Relaxed structures: Ag6GeCrS8

Biaxial strain was applied to Ag6GeCrS8 in the (010) plane. Positive strain is tensile. Indices refer to the conventional cell of the ordered crystal (Pm). The atoms and the rest of the lattice relaxed, so that the only stress is the imposed one.

Ag6GeCrS8 (Pm), -2% biaxial strain in the (010) plane, relaxed in PBEsol:
{"group": "Pm", "cell": {"a": 6.422, "b": 7.889, "c": 6.587, "beta": 90.85}, "sites": [["Ag", "1a", 0.5171, 0, 0.1518], ["Ag", "1b", 0.9835, 0.5, 0.8353], ["Ag", "2c", 0.0105, 0.2511, 0.3246], ["Ag", "2c", 0.5138, 0.2558, 0.6881], ["Cr", "1a", 0.0022, 0, 0.8213], ["Ge", "1b", 0.4913, 0.5, 0.1788], ["S", "1a", 0.3262, 0, 0.8165], ["S", "1a", 0.8999, 0, 0.121], ["S", "1b", 0.3683, 0.5, 0.8609], ["S", "1b", 0.8369, 0.5, 0.1787], ["S", "2c", 0.3918, 0.2592, 0.3285], ["S", "2c", 0.891, 0.2214, 0.6767]]}

Ag6GeCrS8 (Pm), -1% biaxial strain in the (010) plane, relaxed in PBEsol:
{"group": "Pm", "cell": {"a": 6.487, "b": 7.781, "c": 6.654, "beta": 90.85}, "sites": [["Ag", "1a", 0.518, 0, 0.1463], ["Ag", "1b", 0.9906, 0.5, 0.8435], ["Ag", "2c", 0.0128, 0.2499, 0.3266], ["Ag", "2c", 0.5141, 0.2547, 0.6851], ["Cr", "1a", 0.9996, 0, 0.8201], ["Ge", "1b", 0.4927, 0.5, 0.1794], ["S", "1a", 0.3206, 0, 0.818], ["S", "1a", 0.8973, 0, 0.1169], ["S", "1b", 0.3711, 0.5, 0.8642], ["S", "1b", 0.8353, 0.5, 0.1795], ["S", "2c", 0.3909, 0.2576, 0.3293], ["S", "2c", 0.8896, 0.224, 0.6752]]}

Ag6GeCrS8 (Pm), +1% biaxial strain in the (010) plane, relaxed in PBEsol:
{"group": "Pm", "cell": {"a": 6.618, "b": 7.562, "c": 6.788, "beta": 90.85}, "sites": [["Ag", "1a", 0.5204, 0, 0.1334], ["Ag", "1b", 0.0009, 0.5, 0.8565], ["Ag", "2c", 0.0175, 0.2483, 0.3303], ["Ag", "2c", 0.5148, 0.2538, 0.6806], ["Cr", "1a", 0.9953, 0, 0.8183], ["Ge", "1b", 0.4949, 0.5, 0.1815], ["S", "1a", 0.3103, 0, 0.8198], ["S", "1a", 0.8934, 0, 0.1097], ["S", "1b", 0.3744, 0.5, 0.8717], ["S", "1b", 0.8321, 0.5, 0.18], ["S", "2c", 0.3899, 0.2537, 0.3315], ["S", "2c", 0.8869, 0.2291, 0.6721]]}

Ag6GeCrS8 (Pm), +2% biaxial strain in the (010) plane, relaxed in PBEsol:
{"group": "Pm", "cell": {"a": 6.684, "b": 7.453, "c": 6.855, "beta": 90.85}, "sites": [["Ag", "1a", 0.5215, 0, 0.1272], ["Ag", "1b", 0.0049, 0.5, 0.8616], ["Ag", "2c", 0.0197, 0.2478, 0.3319], ["Ag", "2c", 0.5153, 0.2537, 0.6788], ["Cr", "1a", 0.9936, 0, 0.8177], ["Ge", "1b", 0.4958, 0.5, 0.1828], ["S", "1a", 0.3057, 0, 0.8206], ["S", "1a", 0.8916, 0, 0.1063], ["S", "1b", 0.3754, 0.5, 0.8756], ["S", "1b", 0.8305, 0.5, 0.1798], ["S", "2c", 0.3895, 0.2516, 0.3328], ["S", "2c", 0.8858, 0.2314, 0.6707]]}

Ag6GeCrS8 (Pm), +2% biaxial strain in the (010) plane, other dimensions held, relaxed in PBEsol:
{"group": "Pm", "cell": {"a": 6.684, "b": 7.672, "c": 6.855, "beta": 90.85}, "sites": [["Ag", "1a", 0.5182, 0, 0.1386], ["Ag", "1b", 0.0023, 0.5, 0.8565], ["Ag", "2c", 0.0158, 0.2491, 0.33], ["Ag", "2c", 0.514, 0.2543, 0.6788], ["Cr", "1a", 0.9969, 0, 0.8194], ["Ge", "1b", 0.4959, 0.5, 0.1798], ["S", "1a", 0.3103, 0, 0.821], ["S", "1a", 0.893, 0, 0.1083], ["S", "1b", 0.3766, 0.5, 0.8708], ["S", "1b", 0.8321, 0.5, 0.1794], ["S", "2c", 0.3894, 0.2564, 0.3298], ["S", "2c", 0.888, 0.2266, 0.6746]]}
